Relaxed structures: Au2Al

Hydrostatic pressure was applied to Au2Al. The atoms and the lattice relaxed at each pressure.

Au2Al (I4/mmm), at 4 GPa, relaxed in PBEsol (VASP):
{"group": "I4/mmm", "cell": {"a": 3.297, "c": 8.684}, "sites": [["Al", "2a", 0, 0, 0], ["Au", "4e", 0, 0, 0.3432]]}

Au2Al (I4/mmm), at 8 GPa, relaxed in PBEsol (VASP):
{"group": "I4/mmm", "cell": {"a": 3.269, "c": 8.644}, "sites": [["Al", "2a", 0, 0, 0], ["Au", "4e", 0, 0, 0.3432]]}

Au2Al (I4/mmm), at 12 GPa, relaxed in PBEsol (VASP):
{"group": "I4/mmm", "cell": {"a": 3.243, "c": 8.613}, "sites": [["Al", "2a", 0, 0, 0], ["Au", "4e", 0, 0, 0.3433]]}

Au2Al (I4/mmm), at 16 GPa, relaxed in PBEsol (VASP):
{"group": "I4/mmm", "cell": {"a": 3.22, "c": 8.585}, "sites": [["Al", "2a", 0, 0, 0], ["Au", "4e", 0, 0, 0.3434]]}
